Relaxed structures: InAl3O6

Biaxial strain was applied to InAl3O6 in the (001) plane. Positive strain is tensile. Indices refer to the conventional cell of the ordered crystal (Cm). The atoms and the rest of the lattice relaxed, so that the only stress is the imposed one.

InAl3O6 (Cm), -1.6% biaxial strain in the (001) plane, relaxed in PBEsol (VASP):
{"group": "Cm", "cell": {"a": 10.87, "b": 2.923, "c": 6.416, "beta": 104.98}, "sites": [["Al", "2a", 0.1239, 0, 0.8203], ["Al", "2a", 0.1572, 0.5, 0.3536], ["Al", "2a", 0.3461, 0, 0.67], ["In", "2a", 0.3684, 0.5, 0.1704], ["O", "2a", 0.021, 0.5, 0.7833], ["O", "2a", 0.1574, 0, 0.5403], ["O", "2a", 0.1979, 0, 0.1338], ["O", "2a", 0.2922, 0.5, 0.8381], ["O", "2a", 0.3373, 0.5, 0.4809], ["O", "2a", 0.4988, 0, 0.2094]]}

InAl3O6 (Cm), -0.8% biaxial strain in the (001) plane, relaxed in PBEsol (VASP):
{"group": "Cm", "cell": {"a": 10.959, "b": 2.946, "c": 6.378, "beta": 105.31}, "sites": [["Al", "2a", 0.1217, 0, 0.8191], ["Al", "2a", 0.1572, 0.5, 0.3523], ["Al", "2a", 0.3458, 0, 0.6717], ["In", "2a", 0.3693, 0.5, 0.1721], ["O", "2a", 0.0209, 0.5, 0.7807], ["O", "2a", 0.1583, 0, 0.5413], ["O", "2a", 0.1968, 0, 0.1319], ["O", "2a", 0.2956, 0.5, 0.8388], ["O", "2a", 0.3359, 0.5, 0.4803], ["O", "2a", 0.4984, 0, 0.2118]]}

InAl3O6 (Cm), +0.8% biaxial strain in the (001) plane, relaxed in PBEsol (VASP):
{"group": "Cm", "cell": {"a": 11.135, "b": 2.994, "c": 6.298, "beta": 105.76}, "sites": [["Al", "2a", 0.1158, 0, 0.8166], ["Al", "2a", 0.1573, 0.5, 0.3501], ["Al", "2a", 0.3451, 0, 0.6746], ["In", "2a", 0.3719, 0.5, 0.1747], ["O", "2a", 0.0199, 0.5, 0.775], ["O", "2a", 0.1605, 0, 0.5452], ["O", "2a", 0.1939, 0, 0.1271], ["O", "2a", 0.3045, 0.5, 0.8403], ["O", "2a", 0.3328, 0.5, 0.4771], ["O", "2a", 0.4982, 0, 0.2193]]}

InAl3O6 (Cm), +1.6% biaxial strain in the (001) plane, relaxed in PBEsol (VASP):
{"group": "Cm", "cell": {"a": 11.224, "b": 3.018, "c": 6.257, "beta": 105.89}, "sites": [["Al", "2a", 0.1124, 0, 0.8151], ["Al", "2a", 0.1575, 0.5, 0.3484], ["Al", "2a", 0.3446, 0, 0.6756], ["In", "2a", 0.3737, 0.5, 0.1761], ["O", "2a", 0.019, 0.5, 0.7719], ["O", "2a", 0.1618, 0, 0.5479], ["O", "2a", 0.1917, 0, 0.1248], ["O", "2a", 0.3094, 0.5, 0.8413], ["O", "2a", 0.3312, 0.5, 0.475], ["O", "2a", 0.4985, 0, 0.224]]}

InAl3O6 (Cm), +1.6% biaxial strain in the (001) plane, other dimensions held, relaxed in PBEsol (VASP):
{"group": "Cm", "cell": {"a": 11.224, "b": 3.018, "c": 6.345, "beta": 105.81}, "sites": [["Al", "2a", 0.1135, 0, 0.8161], ["Al", "2a", 0.1565, 0.5, 0.3532], ["Al", "2a", 0.3452, 0, 0.6744], ["In", "2a", 0.3711, 0.5, 0.1736], ["O", "2a", 0.0199, 0.5, 0.7724], ["O", "2a", 0.1616, 0, 0.5484], ["O", "2a", 0.1932, 0, 0.1227], ["O", "2a", 0.3105, 0.5, 0.84], ["O", "2a", 0.3307, 0.5, 0.474], ["O", "2a", 0.4978, 0, 0.2252]]}
